Computed properties of CaSnS2 (R-3m)

CaSnS2 was modelled from CaPbS2 (R-3m; itself made from PbS by substitution) by replacing Pb by Sn.

How was it computed?
Quantum ESPRESSO relaxed the cell in PBEsol, with GBRV 1.5 ultrasoft PBEsol pseudopotentials, cutoffs of 60 Ry for the orbitals and 480 Ry for the density, and Gaussian smearing of 0.02 eV. That geometry also served for G0W0@PBE (VASP). A copy was also relaxed with the machine-learned potential SevenNet-0 and rSCAN (VASP).

Computing times, on virtual CPUs of a shared server
Method | k-points | One run
PBEsol (Quantum ESPRESSO) | 9×9×9 | 3.5 min on 4 CPUs
rSCAN (VASP) | 9×9×9 | not given
HSE06 (VASP) | 5×5×5 | not given
G0W0@PBE (VASP) | 4×4×4 | not given
SevenNet-0 | n/a | under 1 s on 1 CPU
One run is the wall time to compute the 4-atom cell from scratch, at fixed geometry with those k-points, plus any analysis of its bands, orbitals and charges, which differs between methods.

The G0W0@PBE gap is rough, as its k-mesh is coarse. The formation energy's elemental references include the S8 molecule.

Where are the atoms?
The crystal is trigonal (R-3m). Its primitive cell in extended XYZ format, in Å:
4
Lattice="-4.0266 0 0 2.0133 -3.4871 0 2.0133 1.1624 6.6832" pbc="T T T"
S 0 -2.325 1.74
S 0 0 4.943
Ca 2.013 -1.162 3.342
Sn 0 0 0

Ca has 6 S at 2.82 Å; Sn has 6 S at 2.90 Å.

What does the calculation predict?
Property | Method and value
Band gap (eV) | PBEsol gives 1.12, G0W0@PBE gives 1.85, rSCAN gives 1.53
Formation energy (eV/atom) | PBEsol gives −1.298, SevenNet-0 gives −1.212
Volume per atom (Å³) | PBEsol gives 23.46, SevenNet-0 gives 24.80, rSCAN gives 24.12
Bulk modulus (GPa) | SevenNet-0 gives 52
Highest TO phonon at Γ (cm⁻¹) | SevenNet-0 gives 261

In PBEsol the gap is direct; the valence edge is mainly S p and Sn s; the conduction edge is mainly Sn p and S s.

What is known of its stability?
At 0 K, local-orbital PBEsol in the program CP2K finds no imaginary vibration at the zone centre, though SevenNet-0 finds it unstable, with imaginary vibration at the zone centre (down to 59i cm⁻¹).